Relaxed structures: Y6Ge2SbSe3

One point defect at a time was put into Y6Ge2SbSe3: Ge vacancy; Sb-on-Se antisite (site 1 of 2); Sb-on-Y antisite (next to 1 Ge, 2 Sb and 3 Se). The perfect cell has 36 atoms. Its lattice was held, and the atoms relaxed.

Y6Ge2SbSe3 (P-1), relaxed in r2SCAN+D3(BJ):
{"group": "P-1", "cell": {"a": 4.154, "b": 8.313, "c": 9.277, "alpha": 102.64, "beta": 102.92, "gamma": 90.01}, "sites": [["Ge", "2i", 0.333, 0.6654, 0.666], ["Sb", "1a", 0, 0, 0], ["Se", "1c", 0, 0.5, 0], ["Se", "2i", 0.3354, 0.1662, 0.6708], ["Y", "2i", 0.1701, 0.0993, 0.3404], ["Y", "2i", 0.1708, 0.5758, 0.3414], ["Y", "2i", 0.4943, 0.7405, 0.9886]]}

A neutral Ge vacancy in Y6Ge2SbSe3 (P-1), 36-atom cell, relaxed in r2SCAN:
35
Lattice="-1.8836 -4.1727 8.1476 9.0944 -6.261 -0.0068 9.0927 6.2585 -0.0065" pbc="T T T"
Y 11.995 -2.079 0.804
Y 2.899 -0.001 0.817
Y 11.992 2.08 0.808
Se 14.878 -2.099 1.325
Se 5.781 -4.17 1.352
Se 5.783 0.007 1.365
Y 8.7 -4.173 2.101
Y 8.72 0.001 2.105
Y 8.718 4.169 2.111
Ge 11.514 -4.194 2.735
Ge 2.428 -2.069 2.746
Ge 11.499 -0.001 2.717
Y 5.199 -2.145 3.407
Y 14.277 -0.003 3.445
Y 5.182 2.145 3.405
Se 8.164 -6.261 4.068
Se 8.136 -2.076 4.062
Se 8.129 2.076 4.065
Y 11.052 -6.261 4.661
Y 2.03 -4.169 4.682
Y 11.112 -2.094 4.676
Ge 4.804 -4.149 5.419
Ge 13.893 -2.114 5.41
Y 7.587 -8.353 6.021
Y 7.597 -4.168 6.021
Y 7.744 -0.002 6.044
Se 10.532 -4.19 6.781
Se 1.439 -2.074 6.789
Se 10.52 -0.001 6.783
Y 4.302 -6.261 7.33
Y 13.367 -4.086 7.395
Y 4.278 -2.174 7.395
Sb 7.211 -6.262 8.137
Sb 7.19 -2.067 8.119
Sb 7.187 2.066 8.12

A neutral Ge vacancy in Y6Ge2SbSe3 (P-1), 36-atom cell, relaxed in PBEsol:
35
Lattice="-1.8455 -4.1185 8.026 8.9591 -6.1809 0.0039 8.9565 6.1771 0.0046" pbc="T T T"
Y 11.831 -2.052 0.782
Y 2.87 -0.003 0.786
Y 11.828 2.052 0.787
Se 5.702 -4.116 1.341
Se 14.664 -2.075 1.332
Se 5.705 0.008 1.347
Y 8.553 -4.118 2.087
Y 8.57 -0.002 2.093
Y 8.568 4.116 2.097
Ge 11.346 -4.14 2.706
Ge 2.396 -2.044 2.707
Ge 11.333 -0.001 2.691
Y 5.146 -2.107 3.354
Y 14.094 -0.005 3.395
Y 5.131 2.105 3.355
Se 8.052 -6.18 4.019
Se 8.023 -2.053 4.012
Se 8.016 2.05 4.014
Y 10.886 -6.18 4.624
Y 1.981 -4.115 4.634
Y 10.928 -2.068 4.639
Ge 4.737 -4.098 5.344
Ge 13.688 -2.085 5.348
Y 7.501 -8.245 5.934
Y 7.511 -4.114 5.934
Y 7.631 -0.003 5.955
Se 10.374 -4.133 6.693
Se 1.415 -2.05 6.691
Se 10.362 -0.002 6.695
Y 4.234 -6.18 7.252
Y 13.168 -4.046 7.318
Y 4.214 -2.133 7.303
Sb 7.114 -6.181 8.025
Sb 7.096 -2.043 8.013
Sb 7.092 2.043 8.013

A neutral Sb-on-Se antisite (site 1 of 2) in Y6Ge2SbSe3 (P-1), 36-atom cell, relaxed in r2SCAN:
{"group": "P-1", "cell": {"a": 9.346, "b": 11.038, "c": 11.041, "alpha": 110.92, "beta": 94.97, "gamma": 114.81}, "sites": [["Ge", "2i", 0.3334, 0.2794, 0.9441], ["Ge", "2i", 0.3338, 0.945, 0.6095], ["Ge", "2i", 0.3339, 0.6106, 0.2787], ["Sb", "1d", 0.5, 0, 0], ["Sb", "1g", 0, 0.5, 0.5], ["Sb", "2i", 0.0018, 0.8323, 0.8318], ["Se", "2i", 0.1644, 0.8907, 0.2214], ["Se", "2i", 0.1645, 0.5548, 0.8861], ["Se", "2i", 0.1669, 0.2243, 0.5535], ["Se", "2i", 0.4996, 0.3351, 0.335], ["Y", "2i", 0.0989, 0.3696, 0.0294], ["Y", "2i", 0.0994, 0.7036, 0.3627], ["Y", "2i", 0.0999, 0.0371, 0.6961], ["Y", "2i", 0.2546, 0.0936, 0.0825], ["Y", "2i", 0.2578, 0.7549, 0.7435], ["Y", "2i", 0.2587, 0.4251, 0.4139], ["Y", "2i", 0.4231, 0.8018, 0.1467], ["Y", "2i", 0.4243, 0.1367, 0.4791], ["Y", "2i", 0.4247, 0.4708, 0.813]]}

A neutral Sb-on-Se antisite (site 1 of 2) in Y6Ge2SbSe3 (P-1), 36-atom cell, relaxed in PBEsol:
{"group": "P-1", "cell": {"a": 9.208, "b": 10.88, "c": 10.884, "alpha": 110.81, "beta": 95.13, "gamma": 114.74}, "sites": [["Ge", "2i", 0.3335, 0.2794, 0.9439], ["Ge", "2i", 0.3337, 0.6103, 0.2788], ["Ge", "2i", 0.334, 0.9452, 0.6097], ["Sb", "1d", 0.5, 0, 0], ["Sb", "1g", 0, 0.5, 0.5], ["Sb", "2i", 0.003, 0.8322, 0.8316], ["Se", "2i", 0.165, 0.8911, 0.2208], ["Se", "2i", 0.1652, 0.5559, 0.886], ["Se", "2i", 0.1669, 0.2246, 0.5534], ["Se", "2i", 0.4993, 0.3347, 0.3346], ["Y", "2i", 0.0959, 0.3689, 0.028], ["Y", "2i", 0.0964, 0.703, 0.3615], ["Y", "2i", 0.0968, 0.0364, 0.6947], ["Y", "2i", 0.2542, 0.0933, 0.0844], ["Y", "2i", 0.2585, 0.753, 0.7439], ["Y", "2i", 0.2596, 0.424, 0.4155], ["Y", "2i", 0.4204, 0.8011, 0.1456], ["Y", "2i", 0.4221, 0.1372, 0.4773], ["Y", "2i", 0.4226, 0.4712, 0.8111]]}

A neutral Sb-on-Y antisite (next to 1 Ge, 2 Sb and 3 Se) in Y6Ge2SbSe3 (P-1), 36-atom cell, relaxed in r2SCAN:
36
Lattice="-1.8836 -4.1727 8.1476 9.0944 -6.261 -0.0068 9.0927 6.2585 -0.0065" pbc="T T T"
Sb 9.119 -2.073 -0.002
Y 12.013 -2.083 0.804
Y 2.974 -0.022 0.812
Y 12.053 2.104 0.8
Se 5.813 -4.187 1.347
Se 14.905 -2.074 1.313
Se 5.818 -0.004 1.376
Y 8.714 -4.164 2.098
Y 8.738 4.179 2.088
Y 8.693 -0.024 2.181
Ge 11.516 -4.183 2.713
Ge 2.43 -2.089 2.738
Ge 11.496 0.01 2.711
Y 5.215 -2.137 3.437
Y 14.274 0.002 3.437
Y 5.212 2.135 3.422
Se 8.152 -6.259 4.026
Se 8.171 -2.152 4.032
Se 8.168 2.153 4.023
Y 11.051 -6.26 4.661
Y 2.01 -4.193 4.713
Y 11.109 -2.07 4.697
Ge 4.817 -4.171 5.415
Ge 13.911 -2.09 5.397
Ge 4.668 -0.001 5.36
Y 7.611 -8.308 5.983
Y 7.612 -4.205 5.988
Sb 7.057 -0.015 6.257
Se 10.538 -4.172 6.784
Se 1.443 -2.083 6.796
Se 10.617 -0.003 6.836
Y 4.334 -6.262 7.333
Y 13.413 -4.143 7.327
Y 4.317 -2.118 7.344
Sb -1.814 -4.143 8.113
Sb 7.263 -2.134 8.137

A neutral Sb-on-Y antisite (next to 1 Ge, 2 Sb and 3 Se) in Y6Ge2SbSe3 (P-1), 36-atom cell, relaxed in PBEsol:
36
Lattice="-1.8455 -4.1185 8.026 8.9591 -6.1809 0.0039 8.9565 6.1771 0.0046" pbc="T T T"
Sb 8.978 -2.048 0.011
Y 11.847 -2.057 0.78
Y 2.944 -0.017 0.786
Y 11.892 2.07 0.786
Se 5.738 -4.13 1.332
Se 14.692 -2.049 1.311
Se 5.739 -0.006 1.362
Y 8.566 -4.11 2.086
Y 8.586 4.122 2.079
Y 8.554 -0.02 2.152
Ge 11.348 -4.127 2.689
Ge 2.398 -2.064 2.703
Ge 11.333 0.007 2.687
Y 5.166 -2.107 3.376
Y 14.093 0 3.383
Y 5.161 2.104 3.362
Se 8.026 -6.178 3.975
Se 8.052 -2.098 4.007
Se 8.049 2.095 4.003
Y 10.859 -6.18 4.621
Y 1.969 -4.137 4.663
Y 10.931 -2.046 4.659
Ge 4.751 -4.12 5.341
Ge 13.708 -2.062 5.334
Ge 4.584 -0.001 5.274
Y 7.526 -8.198 5.903
Y 7.527 -4.155 5.906
Sb 6.989 -0.013 6.129
Se 10.385 -4.119 6.698
Se 1.426 -2.057 6.699
Se 10.421 -0.004 6.736
Y 4.26 -6.181 7.253
Y 13.22 -4.096 7.255
Y 4.26 -2.085 7.262
Sb -1.77 -4.093 7.999
Sb 7.175 -2.102 8.029

A neutral Sb-on-Y antisite (next to 1 Ge, 2 Sb and 3 Se) in Y6Ge2SbSe3 (P-1), 36-atom cell, relaxed in r2SCAN+D3(BJ):
36
Lattice="-1.8663 -4.1531 8.1006 9.0427 -6.2319 0.0004 9.0408 6.2292 0.0008" pbc="T T T"
Sb 9.066 -2.063 0.006
Y 11.948 -2.073 0.803
Y 2.959 -0.021 0.806
Y 11.988 2.093 0.802
Se 5.784 -4.166 1.344
Se 14.824 -2.065 1.318
Se 5.788 -0.004 1.373
Y 8.663 -4.146 2.094
Y 8.685 4.159 2.085
Y 8.644 -0.022 2.173
Ge 11.453 -4.163 2.707
Ge 2.418 -2.08 2.725
Ge 11.434 0.009 2.705
Y 5.193 -2.126 3.419
Y 14.201 0.001 3.425
Y 5.19 2.124 3.405
Se 8.108 -6.23 4.009
Se 8.127 -2.136 4.02
Se 8.123 2.136 4.014
Y 10.988 -6.231 4.647
Y 1.997 -4.174 4.692
Y 11.044 -2.06 4.683
Ge 4.647 -0.001 5.335
Ge 4.793 -4.152 5.389
Ge 13.835 -2.08 5.379
Y 7.576 -8.268 5.956
Y 7.577 -4.186 5.96
Sb 7.035 -0.015 6.218
Se 10.481 -4.153 6.754
Se 1.438 -2.073 6.759
Se 10.549 -0.003 6.803
Y 4.311 -6.233 7.3
Y 13.341 -4.124 7.302
Y 4.296 -2.107 7.311
Sb -1.797 -4.126 8.065
Sb 7.229 -2.122 8.097
